Relaxed structures: TiTaGeSi3

Biaxial strain was applied to TiTaGeSi3 in the (010) plane. Positive strain is tensile. Indices refer to the conventional cell of the ordered crystal (C222). The atoms and the rest of the lattice relaxed, so that the only stress is the imposed one.

TiTaGeSi3 (C222), relaxed in r2SCAN (VASP):
{"group": "C222", "cell": {"a": 4.848, "b": 8.402, "c": 8.628}, "sites": [["Ge", "4h", 0, 0.3385, 0.5], ["Si", "4g", 0, 0.1605, 0], ["Si", "8l", 0.2431, 0.0965, 0.7538], ["Ta", "2b", 0, 0.5, 0], ["Ta", "2d", 0, 0, 0.5], ["Ti", "4k", 0.25, 0.25, 0.2468]]}

TiTaGeSi3 (C222), relaxed in PBEsol (Quantum ESPRESSO):
{"group": "C222", "cell": {"a": 4.829, "b": 8.327, "c": 8.617}, "sites": [["Ge", "4h", 0, 0.3374, 0.5], ["Si", "4g", 0, 0.1622, 0], ["Si", "8l", 0.2436, 0.0941, 0.7535], ["Ta", "2b", 0, 0.5, 0], ["Ta", "2d", 0, 0, 0.5], ["Ti", "4k", 0.25, 0.25, 0.247]]}

TiTaGeSi3 (C222), relaxed in r2SCAN+rVV10 (VASP):
{"group": "C222", "cell": {"a": 4.843, "b": 8.384, "c": 8.623}, "sites": [["Ge", "4h", 0, 0.3382, 0.5], ["Si", "4g", 0, 0.1608, 0], ["Si", "8l", 0.2429, 0.096, 0.754], ["Ta", "2b", 0, 0.5, 0], ["Ta", "2d", 0, 0, 0.5], ["Ti", "4k", 0.25, 0.25, 0.2467]]}

TiTaGeSi3 (C222), -1.5% biaxial strain in the (010) plane, relaxed in r2SCAN (VASP):
{"group": "C222", "cell": {"a": 4.776, "b": 8.447, "c": 8.5}, "sites": [["Ge", "4h", 0, 0.3388, 0.5], ["Si", "4g", 0, 0.1604, 0], ["Si", "8l", 0.2434, 0.0971, 0.7537], ["Ta", "2b", 0, 0.5, 0], ["Ta", "2d", 0, 0, 0.5], ["Ti", "4k", 0.25, 0.25, 0.247]]}

TiTaGeSi3 (C222), -1.5% biaxial strain in the (010) plane, relaxed in PBEsol (Quantum ESPRESSO):
{"group": "C222", "cell": {"a": 4.757, "b": 8.369, "c": 8.488}, "sites": [["Ge", "4h", 0, 0.3375, 0.5], ["Si", "4g", 0, 0.1622, 0], ["Si", "8l", 0.2438, 0.0947, 0.7534], ["Ta", "2b", 0, 0.5, 0], ["Ta", "2d", 0, 0, 0.5], ["Ti", "4k", 0.25, 0.25, 0.2471]]}

TiTaGeSi3 (C222), -3% biaxial strain in the (010) plane, relaxed in r2SCAN (VASP):
{"group": "C222", "cell": {"a": 4.703, "b": 8.505, "c": 8.37}, "sites": [["Ge", "4h", 0, 0.339, 0.5], ["Si", "4g", 0, 0.1602, 0], ["Si", "8l", 0.2436, 0.0979, 0.7536], ["Ta", "2b", 0, 0.5, 0], ["Ta", "2d", 0, 0, 0.5], ["Ti", "4k", 0.25, 0.25, 0.2471]]}

TiTaGeSi3 (C222), -3% biaxial strain in the (010) plane, relaxed in PBEsol (Quantum ESPRESSO):
{"group": "C222", "cell": {"a": 4.684, "b": 8.422, "c": 8.358}, "sites": [["Ge", "4h", 0, 0.3377, 0.5], ["Si", "4g", 0, 0.1621, 0], ["Si", "8l", 0.244, 0.0955, 0.7533], ["Ta", "2b", 0, 0.5, 0], ["Ta", "2d", 0, 0, 0.5], ["Ti", "4k", 0.25, 0.25, 0.2472]]}

TiTaGeSi3 (C222), -4.5% biaxial strain in the (010) plane, relaxed in r2SCAN (VASP):
{"group": "C222", "cell": {"a": 4.631, "b": 8.589, "c": 8.241}, "sites": [["Ge", "4h", 0, 0.3393, 0.5], ["Si", "4g", 0, 0.1599, 0], ["Si", "8l", 0.2438, 0.099, 0.7535], ["Ta", "2b", 0, 0.5, 0], ["Ta", "2d", 0, 0, 0.5], ["Ti", "4k", 0.25, 0.25, 0.2471]]}

TiTaGeSi3 (C222), -4.5% biaxial strain in the (010) plane, relaxed in PBEsol (Quantum ESPRESSO):
{"group": "C222", "cell": {"a": 4.612, "b": 8.497, "c": 8.229}, "sites": [["Ge", "4h", 0, 0.3379, 0.5], ["Si", "4g", 0, 0.1621, 0], ["Si", "8l", 0.2441, 0.0965, 0.7533], ["Ta", "2b", 0, 0.5, 0], ["Ta", "2d", 0, 0, 0.5], ["Ti", "4k", 0.25, 0.25, 0.2473]]}

TiTaGeSi3 (C222), -4.5% biaxial strain in the (010) plane, relaxed in r2SCAN+rVV10 (VASP):
{"group": "C222", "cell": {"a": 4.625, "b": 8.568, "c": 8.235}, "sites": [["Ge", "4h", 0, 0.3389, 0.5], ["Si", "4g", 0, 0.1604, 0], ["Si", "8l", 0.2435, 0.0985, 0.7537], ["Ta", "2b", 0, 0.5, 0], ["Ta", "2d", 0, 0, 0.5], ["Ti", "4k", 0.25, 0.25, 0.2471]]}

TiTaGeSi3 (C222), -4.5% biaxial strain in the (010) plane, other dimensions held, relaxed in r2SCAN (VASP):
{"group": "C222", "cell": {"a": 4.631, "b": 8.402, "c": 8.241}, "sites": [["Ge", "4h", 0, 0.3384, 0.5], ["Si", "4g", 0, 0.1613, 0], ["Si", "8l", 0.2438, 0.0972, 0.7534], ["Ta", "2b", 0, 0.5, 0], ["Ta", "2d", 0, 0, 0.5], ["Ti", "4k", 0.25, 0.25, 0.2472]]}

TiTaGeSi3 (C222), -4.5% biaxial strain in the (010) plane, other dimensions held, relaxed in PBEsol (Quantum ESPRESSO):
{"group": "C222", "cell": {"a": 4.612, "b": 8.327, "c": 8.229}, "sites": [["Ge", "4h", 0, 0.3373, 0.5], ["Si", "4g", 0, 0.1628, 0], ["Si", "8l", 0.2442, 0.0951, 0.7532], ["Ta", "2b", 0, 0.5, 0], ["Ta", "2d", 0, 0, 0.5], ["Ti", "4k", 0.25, 0.25, 0.2473]]}
